Computed properties of Co2Ti3Ge4 (C2/m)

This crystal was built from Co2Hf3Ge4 (C2/m) by replacing Hf by Ti.

Our DFT code relaxed the cell in PBEsol, with our DFT code's soft PAW datasets, plane waves to 420 eV, Gaussian smearing of 0.1 eV. That geometry also served for r2SCAN (VASP). A copy was also relaxed with the hybrid HSE06 (our DFT code) and the machine-learned potential PET-OMat-S.

Computing times, on virtual CPUs of a shared AMD EPYC server
Method | k-points | One run
PBEsol (our DFT code) | 9×9×5 | 68 s on 1 CPU
r2SCAN (VASP) | 9×9×5 | not given
HSE06 (our DFT code) | 9×9×5 | 1.8 min on 8 CPUs
RPA@r2SCAN (VASP) | n/a | not given
PET-OMat-S | n/a | under 1 s on 1 CPU
PBEsol+DMFT (w2dynamics) | 10×10×6 | not given
One run is the wall time to compute the 9-atom cell from scratch, at fixed geometry with those k-points, plus any analysis of its bands, orbitals and charges, which differs between methods. The RPA's time for a cell covers about twenty starts of its program, on the primitive cell and several k-meshes, which count as one run. DMFT's k-points and times are for primitive cells, which can have fewer atoms, and one run covers its bands and all the iterations of its loop.

The properties listed below are for a state with no moment on Co. HSE06 tends to make a metal's bands too wide and its moments too large, so a GGA is often nearer to measurement. The density of states is a broadened average over interpolated bands, and can be 20% or more from the value at the Fermi level itself.

The crystal is monoclinic, C2/m (No. 12), with a = 9.777 Å, b = 3.863 Å, c = 7.364 Å, β = 111.8°. Its sites are Co 4i (0.310, 0, 0.630); Ge 4i (0.073, 0, 0.386), 4i (0.700, 0, 0.068); Ti 2a (0, 0, 0), 4i (0.368, 0, 0.315).

Property | PBEsol | HSE06 | PET-OMat-S | r2SCAN
Formation energy (eV/atom) | −0.537 | −0.356 | −0.467 | n/a
Volume per atom (Å³) | 14.35 | 14.40 | 14.87 | n/a
Bulk modulus (GPa) | n/a | n/a | 136 | n/a
Density of states at E_F (states/eV per atom) | 0.67 | 0.38 | n/a | 0.59
Highest phonon at Γ (cm⁻¹) | 333 | n/a | 319 | n/a

It has no band gap in PBEsol, and the states at the Fermi level are mainly Ti d and Co d. It has none in HSE06 either. Dynamical mean-field theory (PBEsol+DMFT in w2dynamics; U = 7.3 eV and J = 0.88 eV on Co d; U = 3.7 eV and J = 0.57 eV on Ti d) describes the paramagnet at 600 K. Such results depend on U and J. The paramagnet is a Fermi liquid. It has a mass enhancement of 1.3 and no large unscreened d moment.

At 0 K, PBEsol finds no imaginary vibration at the zone centre. The RPA's numerical error is about 5 meV per atom in a crystal with a clear gap and 15 in one without, or at times three times that, so it doesn't resolve smaller differences. Its formation energies count from magnetic elements whose own energies can be 0.1 to 0.2 eV per atom off. In RPA@r2SCAN (VASP), at the PBEsol geometry and so with some strain energy, this crystal's formation energy from the elements is −0.416 eV/atom.